Relaxed structures: MgZn3O4

One point defect at a time was put into MgZn3O4: Mg vacancy; Zn vacancy (site 2 of 3); Li interstitial. The perfect cell has 32 atoms. Its lattice was held, and the atoms relaxed.

A neutral Mg vacancy in MgZn3O4 (P3m1), 32-atom cell, spin-polarized, relaxed in PBE (VASP):
{"group": "P3m1", "cell": {"a": 6.585, "c": 10.519}, "sites": [["Mg", "3d", 0.5028, 0.0057, 0.4996], ["O", "1a", 0, 0, 0.2921], ["O", "1a", 0, 0, 0.8126], ["O", "1c", "2/3", "1/3", 0.0592], ["O", "1c", "2/3", "1/3", 0.5571], ["O", "3d", 0.1679, 0.3358, 0.0595], ["O", "3d", 0.184, 0.3681, 0.5651], ["O", "3d", 0.5003, 0.0005, 0.3103], ["O", "3d", 0.5005, 0.001, 0.8102], ["Zn", "1a", 0, 0, 0.0047], ["Zn", "1c", "2/3", "1/3", 0.2492], ["Zn", "1c", "2/3", "1/3", 0.7477], ["Zn", "3d", 0.0002, 0.5001, 0.9996], ["Zn", "3d", 0.1648, 0.3296, 0.747], ["Zn", "3d", 0.166, 0.332, 0.2528]]}

A neutral Zn vacancy (site 2 of 3) in MgZn3O4 (P3m1), 32-atom cell, spin-polarized, relaxed in PBE (VASP):
{"group": "P3m1", "cell": {"a": 6.585, "c": 10.519}, "sites": [["Mg", "1a", 0, 0, 0.5105], ["Mg", "3d", 0.5, 0.0001, 0.5025], ["O", "1a", 0, 0, 0.3163], ["O", "1a", 0, 0, 0.7818], ["O", "1c", "2/3", "1/3", 0.0584], ["O", "1c", "2/3", "1/3", 0.5577], ["O", "3d", 0.1686, 0.3372, 0.5563], ["O", "3d", 0.1799, 0.3598, 0.0644], ["O", "3d", 0.5, 0.0001, 0.8087], ["O", "3d", 0.5005, 0.001, 0.3127], ["Zn", "1c", "2/3", "1/3", 0.2515], ["Zn", "1c", "2/3", "1/3", 0.748], ["Zn", "3d", 0.1651, 0.3301, 0.2502], ["Zn", "3d", 0.1667, 0.3335, 0.7494], ["Zn", "3d", 0.5002, 0.0003, 0.0002]]}

A neutral Li interstitial in MgZn3O4 (P3m1), 32-atom cell, relaxed in PBE (VASP):
{"group": "P3m1", "cell": {"a": 6.585, "c": 10.519}, "sites": [["Li", "1a", 0, 0, 0.874], ["Mg", "1c", "2/3", "1/3", 0.494], ["Mg", "3d", 0.1672, 0.3344, 0.5032], ["O", "1b", "1/3", "2/3", 0.0709], ["O", "1b", "1/3", "2/3", 0.5626], ["O", "1c", "2/3", "1/3", 0.307], ["O", "1c", "2/3", "1/3", 0.8111], ["O", "3d", 0.1601, 0.3202, 0.8114], ["O", "3d", 0.1658, 0.3315, 0.3149], ["O", "3d", 0.3293, 0.1647, 0.0582], ["O", "3d", 0.3363, 0.1681, 0.553], ["Zn", "1b", "1/3", "2/3", 0.2623], ["Zn", "1b", "1/3", "2/3", 0.7543], ["Zn", "1c", "2/3", "1/3", 0.0031], ["Zn", "3d", 0.1733, 0.3467, 0.0098], ["Zn", "3d", 0.3312, 0.1656, 0.251], ["Zn", "3d", 0.35, 0.175, 0.7395]]}
